Relaxed structures: Mn3Co2Pt3Ni4

The amount of Ag in Mn3Co2Pt3Ni4 was varied, by putting it in place of one Ni atom (next to 4 Mn, 4 Ni and 4 Pt) in cells of 48, 24 and 12 atoms. In each cell the atoms and the lattice relaxed.

Mn3Co2Pt3Ni4 (P4mm), spin-polarized, relaxed in PBEsol:
{"group": "P4mm", "cell": {"a": 3.705, "c": 10.489}, "sites": [["Co", "2c", 0, 0.5, 0.4804], ["Mn", "1a", 0, 0, 0.0214], ["Mn", "1a", 0, 0, 0.3331], ["Mn", "1a", 0, 0, 0.6456], ["Ni", "1b", 0.5, 0.5, 0.0203], ["Ni", "1b", 0.5, 0.5, 0.3292], ["Ni", "2c", 0, 0.5, 0.1774], ["Pt", "1b", 0.5, 0.5, 0.6493], ["Pt", "2c", 0, 0.5, 0.8427]]}

Mn3Co2Pt3Ni4 (P4mm), spin-polarized, relaxed in HSE06:
{"group": "P4mm", "cell": {"a": 3.786, "c": 10.998}, "sites": [["Co", "2c", 0, 0.5, 0.4839], ["Mn", "1a", 0, 0, 0.0195], ["Mn", "1a", 0, 0, 0.3198], ["Mn", "1a", 0, 0, 0.6624], ["Ni", "1b", 0.5, 0.5, 0.0166], ["Ni", "1b", 0.5, 0.5, 0.3255], ["Ni", "2c", 0, 0.5, 0.172], ["Pt", "1b", 0.5, 0.5, 0.6533], ["Pt", "2c", 0, 0.5, 0.8456]]}

Ag substituting for Ni (next to 4 Mn, 4 Ni and 4 Pt) in Mn3Co2Pt3Ni4 (P4mm), 6.25% Ag, spin-polarized, relaxed in r2SCAN:
{"group": "I4mm", "cell": {"a": 7.539, "c": 21.751}, "sites": [["Ag", "2a", 0, 0, 0.2625], ["Co", "8d", 0, 0.2483, 0.4909], ["Co", "8d", 0, 0.2501, 0.9911], ["Mn", "8c", 0.2443, 0.2443, 0.7601], ["Mn", "8c", 0.2496, 0.2496, 0.9111], ["Mn", "8c", 0.2497, 0.2497, 0.5789], ["Ni", "2a", 0, 0, 0.4122], ["Ni", "2a", 0, 0, 0.7593], ["Ni", "2a", 0, 0, 0.9146], ["Ni", "4b", 0, 0.5, 0.2583], ["Ni", "4b", 0, 0.5, 0.4155], ["Ni", "8d", 0, 0.2492, 0.8377], ["Ni", "8d", 0, 0.2614, 0.3387], ["Pt", "2a", 0, 0, 0.0751], ["Pt", "2a", 0, 0, 0.5754], ["Pt", "4b", 0, 0.5, 0.0747], ["Pt", "8d", 0, 0.2495, 0.672], ["Pt", "8d", 0, 0.252, 0.1704]]}

Ag substituting for Ni (next to 4 Mn, 4 Ni and 4 Pt) in Mn3Co2Pt3Ni4 (P4mm), 6.25% Ag, spin-polarized, relaxed in PBEsol:
{"group": "I4mm", "cell": {"a": 7.439, "c": 21.08}, "sites": [["Ag", "2a", 0, 0, 0.2635], ["Co", "8d", 0, 0.2479, 0.49], ["Co", "8d", 0, 0.2491, 0.9903], ["Mn", "8c", 0.2441, 0.2441, 0.7605], ["Mn", "8c", 0.2496, 0.2496, 0.9171], ["Mn", "8c", 0.2497, 0.2497, 0.5721], ["Ni", "2a", 0, 0, 0.4127], ["Ni", "2a", 0, 0, 0.7603], ["Ni", "2a", 0, 0, 0.915], ["Ni", "4b", 0, 0.5, 0.2591], ["Ni", "4b", 0, 0.5, 0.4169], ["Ni", "8d", 0, 0.2501, 0.8397], ["Ni", "8d", 0, 0.261, 0.341], ["Pt", "2a", 0, 0, 0.0745], ["Pt", "2a", 0, 0, 0.5746], ["Pt", "4b", 0, 0.5, 0.0735], ["Pt", "8d", 0, 0.2496, 0.6705], ["Pt", "8d", 0, 0.252, 0.169]]}

Ag substituting for Ni (next to 4 Mn, 4 Ni and 4 Pt) in Mn3Co2Pt3Ni4 (P4mm), 12.5% Ag, spin-polarized, relaxed in r2SCAN:
{"group": "I4mm", "cell": {"a": 5.354, "c": 21.78}, "sites": [["Ag", "2a", 0, 0, 0.0131], ["Co", "8c", 0.2477, 0.2477, 0.2408], ["Mn", "4b", 0, 0.5, 0.0098], ["Mn", "4b", 0, 0.5, 0.1616], ["Mn", "4b", 0, 0.5, 0.3281], ["Ni", "2a", 0, 0, 0.1624], ["Ni", "2a", 0, 0, 0.5076], ["Ni", "2a", 0, 0, 0.6677], ["Ni", "8c", 0.2389, 0.2389, 0.5898], ["Pt", "2a", 0, 0, 0.3245], ["Pt", "2a", 0, 0, 0.8242], ["Pt", "8c", 0.2489, 0.2489, 0.4198]]}

Ag substituting for Ni (next to 4 Mn, 4 Ni and 4 Pt) in Mn3Co2Pt3Ni4 (P4mm), 12.5% Ag, spin-polarized, relaxed in PBEsol:
{"group": "I4mm", "cell": {"a": 5.28, "c": 21.177}, "sites": [["Ag", "2a", 0, 0, 0.0135], ["Co", "8c", 0.2481, 0.2481, 0.2401], ["Mn", "4b", 0, 0.5, 0.0102], ["Mn", "4b", 0, 0.5, 0.1674], ["Mn", "4b", 0, 0.5, 0.3215], ["Ni", "2a", 0, 0, 0.1632], ["Ni", "2a", 0, 0, 0.5084], ["Ni", "2a", 0, 0, 0.6683], ["Ni", "8c", 0.2401, 0.2401, 0.5918], ["Pt", "2a", 0, 0, 0.3235], ["Pt", "2a", 0, 0, 0.8237], ["Pt", "8c", 0.2488, 0.2488, 0.4184]]}

Ag substituting for Ni (next to 4 Mn, 4 Ni and 4 Pt) in Mn3Co2Pt3Ni4 (P4mm), 25% Ag, spin-polarized, relaxed in r2SCAN:
12
Lattice="3.9199 0 0 0 3.9199 0 0 0 10.371" pbc="T T T"
Mn 0 0 0.204
Ag 1.96 1.96 0.245
Ni 1.96 0 1.987
Ni 0 1.96 1.987
Mn 0 0 3.42
Ni 1.96 1.96 3.524
Co 1.96 0 4.955
Co 0 1.96 4.955
Pt 1.96 1.96 6.628
Mn 0 0 6.718
Pt 1.96 0 8.615
Pt 0 1.96 8.615

Ag substituting for Ni (next to 4 Mn, 4 Ni and 4 Pt) in Mn3Co2Pt3Ni4 (P4mm), 25% Ag, spin-polarized, relaxed in PBEsol:
12
Lattice="3.769 0 0 0 3.769 0 0 0 10.6219" pbc="T T T"
Mn 0 0 0.203
Ag 1.884 1.884 0.243
Ni 1.884 0 2.018
Ni 0 1.884 2.018
Mn 0 0 3.586
Ni 1.884 1.884 3.55
Co 1.884 0 5.098
Co 0 1.884 5.098
Mn 0 0 6.8
Pt 1.884 1.884 6.846
Pt 1.884 0 8.825
Pt 0 1.884 8.825

Ag substituting for Ni (next to 4 Mn, 4 Ni and 4 Pt) in Mn3Co2Pt3Ni4 (P4mm), 25% Ag, spin-polarized, relaxed in HSE06:
12
Lattice="3.9736 0 0 0 3.9736 0 0 0 10.447" pbc="T T T"
Mn 0 0 0.178
Ag 1.987 1.987 0.211
Ni 1.987 0 1.959
Ni 0 1.987 1.959
Mn 0 0 3.373
Ni 1.987 1.987 3.566
Co 1.987 0 5.031
Co 0 1.987 5.031
Pt 1.987 1.987 6.691
Mn 0 0 6.869
Pt 1.987 0 8.684
Pt 0 1.987 8.684
